Relaxed structures: WPO5

In WPO5, one O atom in 20 (site 1 of 3) was replaced by N or S. All runs used one cell of 28 atoms, in which the atoms and the lattice relaxed.

WPO5 (C2/c), relaxed in r2SCAN+D3(BJ)-ATM (doubtful: it relaxed to a cell whose proportions differ from the given one's by over 8%):
{"group": "C2/c", "cell": {"a": 7.399, "b": 7.291, "c": 7.306, "beta": 119.49}, "sites": [["O", "4e", 0, 0.0624, 0.25], ["O", "8f", 0.0008, 0.2595, 0.9236], ["O", "8f", 0.1916, 0.498, 0.3471], ["P", "4e", 0, 0.3802, 0.75], ["W", "4a", 0, 0, 0]]}

N substituting for O (site 1 of 3) in WPO5 (C2/c), 1 in 20, relaxed in r2SCAN:
28
Lattice="-7.3931 0 -0.0382 0.0915 -3.6973 6.4069 0.0915 3.6973 6.4069" pbc="T T T"
O -5.624 0.027 0.944
O -0.908 0.498 1.67
O -3.531 0.066 2.241
W -1.785 0.025 3.18
O -5.774 -1.849 3.679
O -2.028 1.887 3.737
O -0.07 -0.059 4.195
P -6.4 -0.947 4.772
O -2.704 -0.464 4.791
O -5.337 -0.059 5.386
O -3.38 1.887 5.844
O -7.027 -1.849 5.864
W -7.26 3.655 6.308
W -3.623 0.025 6.402
O -3.843 -1.877 6.881
O -0.177 1.849 6.967
O -1.877 0.066 7.34
O -4.5 0.498 7.911
P -4.488 -2.77 7.96
P -0.828 0.927 8.029
O -7.176 0.027 8.6
O -5.138 -1.848 9.021
O -1.473 1.82 9.107
W -5.449 -0.043 9.643
O -3.636 -0.027 10.503
P -2.612 -0.904 11.198
N -6.309 -0.53 11.179
O -1.589 -0.027 11.892

N substituting for O (site 1 of 3) in WPO5 (C2/c), 1 in 20, relaxed in PBEsol:
28
Lattice="-7.2987 0 -0.0513 0.1015 -3.8137 6.4396 0.1015 3.8137 6.4396" pbc="T T T"
O -5.531 0.133 0.876
O -0.892 0.489 1.659
O -3.515 0.16 2.295
W -1.76 0.017 3.194
O -5.606 -1.95 3.729
O -1.923 1.881 3.788
O -0.031 -0.152 4.148
P -6.31 -1.056 4.785
O -2.661 -0.462 4.81
P -2.661 2.783 4.81
O -5.291 -0.152 5.473
O -7.015 -1.95 5.84
O -3.399 1.881 5.833
W -7.164 3.782 6.336
W -3.562 0.017 6.427
O -3.702 -1.878 6.953
O -0.081 1.954 7.035
O -1.807 0.16 7.326
P -4.422 -2.768 7.997
O -4.43 0.489 7.962
P -0.799 1.045 8.063
O -7.09 0.133 8.694
O -5.14 -1.859 9.026
O -1.518 1.936 9.108
W -5.355 -0.031 9.673
O -3.547 -0.136 10.504
N -6.209 -0.515 11.224
O -1.572 -0.136 11.996

N substituting for O (site 1 of 3) in WPO5 (C2/c), 1 in 20, relaxed in r2SCAN+D3(BJ)-ATM:
28
Lattice="-7.4211 0 -0.0242 0.0799 -3.6271 6.3782 0.0799 3.6271 6.3782" pbc="T T T"
O -5.672 -0.035 0.981
P -4.602 0.86 1.556
O -0.916 0.495 1.662
O -3.531 -0.003 2.207
W -1.797 0.023 3.169
O -5.841 -1.775 3.648
O -2.084 1.887 3.697
O -0.096 0.006 4.205
P -6.434 -0.88 4.762
O -2.723 -0.463 4.775
O -5.35 0.006 5.344
O -7.026 -1.775 5.877
O -3.362 1.887 5.852
W -7.301 3.587 6.295
W -3.649 0.023 6.38
O -3.916 -1.881 6.83
O -0.233 1.775 6.906
O -1.915 -0.003 7.342
O -4.53 0.495 7.887
P -0.844 0.86 7.993
O -7.195 -0.035 8.543
O -5.133 -1.852 9.021
O -1.451 1.746 9.097
W -5.486 -0.04 9.608
O -3.689 0.038 10.492
N -6.354 -0.522 11.141
P -2.643 -0.837 11.153
O -1.597 0.038 11.814

S substituting for O (site 1 of 3) in WPO5 (C2/c), 1 in 20, relaxed in r2SCAN:
28
Lattice="-7.0641 0 -0.0776 0.1226 -3.9711 6.4544 0.1226 3.9711 6.4544" pbc="T T T"
O -5.194 0.338 0.578
O -0.819 0.472 1.618
O -3.454 0.381 2.325
W -1.704 0.056 3.175
O -5.264 -2.081 3.823
O -1.759 1.919 3.838
O 0.049 -0.299 4.027
P -6.089 -1.191 4.773
O -2.557 -0.402 4.812
S -6.089 2.517 4.773
P -2.557 2.815 4.812
O -5.163 -0.299 5.597
O -6.914 -2.081 5.723
O -3.355 1.919 5.785
W -3.41 0.056 6.448
O -3.319 -1.84 6.974
O -1.66 0.381 7.298
O 0.12 2.147 7.337
P -4.215 -2.701 7.899
O -4.295 0.472 8.005
P -0.776 1.27 8.179
O -5.112 -1.824 8.741
O 0.08 0.338 9.046
O -1.672 2.132 9.104
W -5.187 0.001 9.694
O -3.357 -0.263 10.445
O -1.512 -0.263 12.087
W -6.746 0.001 12.761

S substituting for O (site 1 of 3) in WPO5 (C2/c), 1 in 20, relaxed in PBEsol:
28
Lattice="-7.0805 0 -0.0701 0.116 -3.9725 6.4637 0.116 3.9725 6.4637" pbc="T T T"
O -5.228 0.335 0.604
O -0.818 0.456 1.619
O -3.448 0.366 2.317
W -1.71 0.054 3.185
O -5.287 -2.083 3.822
O -1.763 1.924 3.839
O 0.036 -0.287 4.044
P -6.108 -1.19 4.786
O -2.568 -0.388 4.821
S -6.108 2.527 4.786
P -2.568 2.816 4.821
O -5.172 -0.287 5.599
O -6.93 -2.083 5.751
O -3.373 1.924 5.804
W -3.426 0.054 6.458
O -3.342 -1.848 6.97
O -1.688 0.366 7.326
O 0.093 2.147 7.317
P -4.23 -2.702 7.918
O -4.318 0.456 8.024
P -0.79 1.271 8.189
O -5.113 -1.826 8.79
O 0.092 0.335 9.039
O -1.678 2.125 9.137
W -5.202 0.006 9.707
O -3.385 -0.251 10.472
O -1.52 -0.251 12.099
W -6.783 0.006 12.793

S substituting for O (site 1 of 3) in WPO5 (C2/c), 1 in 20, relaxed in r2SCAN+D3(BJ)-ATM:
28
Lattice="-7.0328 0 -0.0907 0.1343 -3.9633 6.4375 0.1343 3.9633 6.4375" pbc="T T T"
O -5.154 0.333 0.548
O -0.81 0.479 1.605
O -3.447 0.38 2.324
W -1.691 0.059 3.158
O -5.224 -2.074 3.802
O -1.736 1.918 3.823
O 0.061 -0.296 4.007
P -6.053 -1.187 4.749
S -6.053 2.485 4.749
O -2.537 -0.406 4.794
P -2.537 2.813 4.794
O -5.134 -0.296 5.581
O -6.882 -2.074 5.695
O -3.337 1.918 5.765
W -3.382 0.059 6.43
O -3.275 -1.834 6.958
O -6.877 2.143 7.24
O -1.627 0.38 7.264
P -4.184 -2.696 7.868
O -4.263 0.479 7.983
P -0.755 1.268 8.157
O -5.095 -1.821 8.694
O 0.081 0.333 9.04
O -1.664 2.13 9.068
W -5.156 -0.005 9.671
O -3.322 -0.26 10.407
O -1.482 -0.26 12.056
W -6.681 -0.005 12.702
